Crystal record: Ba2Ga3Sn (Pmm2)

The starting structure is a calculated one from the Alexandria database (agm005635376).

Structure relaxed by PBEsol in our DFT code. Relaxed separately: the machine-learned potential PET-OMat-S.

Computing times, on virtual CPUs of a shared AMD EPYC server
Method | k-points | One run
PBEsol (our DFT code) | 8×8×5 | 75 s on 1 CPU
rSCAN (VASP) | 8×8×5 | not given
HSE06 (our DFT code) | 7×7×4 | 1.8 min on 4 CPUs
PET-OMat-S | n/a | under 1 s on 1 CPU
One run is the wall time to compute the 6-atom cell from scratch, at fixed geometry with those k-points, plus any analysis of its bands, orbitals and charges, which differs between methods.

The plasma energy is the unscreened one, from the bands' slopes on the Fermi surface, which was sampled on a fine grid of its own, and not on the k-mesh. It is not the plasmon's energy, which is shifted by transitions between bands. Among metals that have been measured, Drude fits to optical data mostly come within 10% of such values for simple and noble metals. They are up to about 40% lower for transition metals and their compounds, and lower still for strongly correlated ones. The mean over directions is a root mean square. The product ρλ of resistivity and mean free path follows from the Fermi surface alone, which was sampled on a fine grid of its own, and not on the k-mesh. It assumes one mean free path λ for all electrons, and gives neither ρ nor λ by itself. The smaller it is, the less resistivity a thin film's or wire's surfaces add. As a guide to real films it is rough: among metals that have been measured, fits to resistivity against thickness match it for some, and are larger for most, at times tenfold. The mean over directions is a harmonic one.

{"space_group": "Pmm2 (No. 25)", "abc_angstrom": [4.479, 5.047, 7.766], "angles": [90, 90, 90], "sites": [["Ga", "1b", 0, 0.5, 0.3258], ["Ga", "1b", 0, 0.5, 0.646], ["Ga", "1d", 0.5, 0.5, 0.1803], ["Sn", "1d", 0.5, 0.5, 0.8327], ["Ba", "1a", 0, 0, 0.0003], ["Ba", "1c", 0.5, 0, 0.4951]]}

Method | Formation energy (eV/atom) | Volume per atom (Å³) | Drude plasma energy (mean over directions), in eV | Resistivity times mean free path, ρλ (mean over directions), in 10⁻¹⁶ Ω m²
PBEsol | −0.560 | 29.26 | 2.59 | 28.2
PET-OMat-S | −0.517 | 31.10 | n/a | n/a

It has no band gap in PBEsol, and the states at the Fermi level are mainly Ga p and Ba d. It has none in HSE06 either.

At 0 K, PBEsol finds an imaginary vibration in a supercell of 72 atoms, which may only come from too few k-points.